Relaxed structures: Pd3Ni5

Shear strain was applied to Pd3Ni5 between [100] and [010]. The strain is the decrease of the right angle between them, in hundredths of a radian. Indices refer to the conventional cell of the ordered crystal (P2/m). On the cubic axes of the simpler crystal in which Ni and Pd aren't told apart, [010] is of the type <110> and [100] is of the type <211>. Only the atoms relaxed in the strained cells.

Pd3Ni5 (P2/m), +0.75% shear strain between [100] and [010], spin-polarized, relaxed in PBEsol (VASP):
{"group": "P-1", "cell": {"a": 2.625, "b": 4.399, "c": 8.57, "alpha": 77.83, "beta": 89.91, "gamma": 89.57}, "sites": [["Ni", "1a", 0, 0, 0], ["Ni", "1e", 0.5, 0.5, 0], ["Ni", "1g", 0, 0.5, 0.5], ["Ni", "2i", 0.0005, 0.2421, 0.2377], ["Pd", "1f", 0.5, 0, 0.5], ["Pd", "2i", 0.4999, 0.2655, 0.7543]]}

Pd3Ni5 (P2/m), +1.5% shear strain between [100] and [010], spin-polarized, relaxed in PBEsol (VASP):
{"group": "P-1", "cell": {"a": 2.625, "b": 4.399, "c": 8.57, "alpha": 77.83, "beta": 89.82, "gamma": 89.14}, "sites": [["Ni", "1a", 0, 0, 0], ["Ni", "1e", 0.5, 0.5, 0], ["Ni", "1g", 0, 0.5, 0.5], ["Ni", "2i", 0.001, 0.2421, 0.2376], ["Pd", "1f", 0.5, 0, 0.5], ["Pd", "2i", 0.4998, 0.2656, 0.7543]]}

Pd3Ni5 (P2/m), +2.25% shear strain between [100] and [010], spin-polarized, relaxed in PBEsol (VASP):
{"group": "P-1", "cell": {"a": 2.626, "b": 4.399, "c": 8.57, "alpha": 77.83, "beta": 89.73, "gamma": 88.71}, "sites": [["Ni", "1a", 0, 0, 0], ["Ni", "1e", 0.5, 0.5, 0], ["Ni", "1g", 0, 0.5, 0.5], ["Ni", "2i", 0.0015, 0.2421, 0.2376], ["Pd", "1f", 0.5, 0, 0.5], ["Pd", "2i", 0.4997, 0.2656, 0.7543]]}
